Relaxed structures: MoIr

In MoIr, a fraction x of the Ir atoms was replaced by Rh. Every composition used one cell of 8 atoms with 4 of these sites, and the atoms and the lattice relaxed.

MoIr (P4/mmm), relaxed in optPBE-vdW (VASP):
{"group": "P4/mmm", "cell": {"a": 2.776, "c": 3.933}, "sites": [["Ir", "1d", 0.5, 0.5, 0.5], ["Mo", "1a", 0, 0, 0]]}

Mo4Ir3Rh (I4/mmm), relaxed in PBEsol (our DFT code):
{"group": "I4/mmm", "cell": {"a": 5.463, "c": 7.756}, "sites": [["Ir", "2a", 0, 0, 0], ["Ir", "4c", 0, 0.5, 0], ["Mo", "8f", 0.25, 0.25, 0.25], ["Rh", "2b", 0, 0, 0.5]]}

Mo4Ir3Rh (I4/mmm), relaxed in HSE06 (our DFT code):
{"group": "I4/mmm", "cell": {"a": 5.465, "c": 7.742}, "sites": [["Ir", "2a", 0, 0, 0], ["Ir", "4c", 0, 0.5, 0], ["Mo", "8f", 0.25, 0.25, 0.25], ["Rh", "2b", 0, 0, 0.5]]}

Mo2IrRh (P4/mmm), relaxed in optPBE-vdW (VASP):
{"group": "P4/mmm", "cell": {"a": 3.909, "c": 3.928}, "sites": [["Ir", "1d", 0.5, 0.5, 0.5], ["Mo", "2f", 0, 0.5, 0], ["Rh", "1b", 0, 0, 0.5]]}

Mo2IrRh (P4/mmm), relaxed in HSE06 (our DFT code):
{"group": "P4/mmm", "cell": {"a": 3.855, "c": 3.87}, "sites": [["Ir", "1d", 0.5, 0.5, 0.5], ["Mo", "2f", 0, 0.5, 0], ["Rh", "1b", 0, 0, 0.5]]}

Mo2IrRh (P4/mmm), relaxed in HSEsol (our DFT code):
{"group": "P4/mmm", "cell": {"a": 3.831, "c": 3.847}, "sites": [["Ir", "1d", 0.5, 0.5, 0.5], ["Mo", "2f", 0, 0.5, 0], ["Rh", "1b", 0, 0, 0.5]]}

Mo4IrRh3 (I4/mmm), relaxed in PBEsol (our DFT code):
{"group": "I4/mmm", "cell": {"a": 5.44, "c": 7.745}, "sites": [["Ir", "2a", 0, 0, 0], ["Mo", "8f", 0.25, 0.25, 0.25], ["Rh", "2b", 0, 0, 0.5], ["Rh", "4c", 0, 0.5, 0]]}

Mo4IrRh3 (I4/mmm), relaxed in HSE06 (our DFT code):
{"group": "I4/mmm", "cell": {"a": 5.439, "c": 7.738}, "sites": [["Ir", "2a", 0, 0, 0], ["Mo", "8f", 0.25, 0.25, 0.25], ["Rh", "2b", 0, 0, 0.5], ["Rh", "4c", 0, 0.5, 0]]}

MoRh (P4/mmm), relaxed in HSEsol (our DFT code):
{"group": "P4/mmm", "cell": {"a": 2.695, "c": 3.843}, "sites": [["Mo", "1a", 0, 0, 0], ["Rh", "1d", 0.5, 0.5, 0.5]]}
